Crystal record: Pb2CdSn3Te6 (P4/mmm)

The starting structure is that of PbSnTe2 (P4/mmm), with 1/3 of the Pb replaced by Cd in one ordered arrangement.

Structure relaxed by PBEsol in the program Quantum ESPRESSO. Relaxed separately: the machine-learned potential MACE-MPA-0 and optB86b-vdW (VASP).

Computing times, on virtual CPUs of a shared server
Method | k-points | One run
PBEsol (Quantum ESPRESSO) | 6×6×2 | 6.5 min on 8 CPUs
optB86b-vdW (VASP) | 6×6×2 | not given
revTPSS (VASP) | 6×6×2 | not given
HSE06 (VASP) | 3×3×1 | not given
MACE-MPA-0 | n/a | under 1 s on 1 CPU
One run is the wall time to compute the 12-atom cell from scratch, at fixed geometry with those k-points, plus any analysis of its bands, orbitals and charges, which differs between methods.

{"space_group": "P4/mmm (No. 123)", "abc_angstrom": [4.45, 4.45, 18.806], "angles": [90, 90, 90], "sites": [["Cd", "1b", 0, 0, 0.5], ["Sn", "1c", 0.5, 0.5, 0], ["Sn", "2h", 0.5, 0.5, 0.3372], ["Te", "1a", 0, 0, 0], ["Te", "2h", 0.5, 0.5, 0.168], ["Te", "2g", 0, 0, 0.3416], ["Te", "1d", 0.5, 0.5, 0.5], ["Pb", "2g", 0, 0, 0.1699]]}

Cd has 6 Te at 2.98 to 3.15 Å; Sn has 6 Te at 3.06 to 3.18 Å.

Method | Formation energy (eV/atom) | Volume per atom (Å³) | Bulk modulus (GPa) | Highest TO phonon at Γ (cm⁻¹)
PBEsol | −0.305 | 31.03 | n/a | n/a
MACE-MPA-0 | −0.346 | 33.07 | n/a | 121
optB86b-vdW | −0.332 | 32.20 | 45 | 126

It has no band gap in PBEsol.

At 0 K, optB86b-vdW finds a vibration that is very soft or unstable.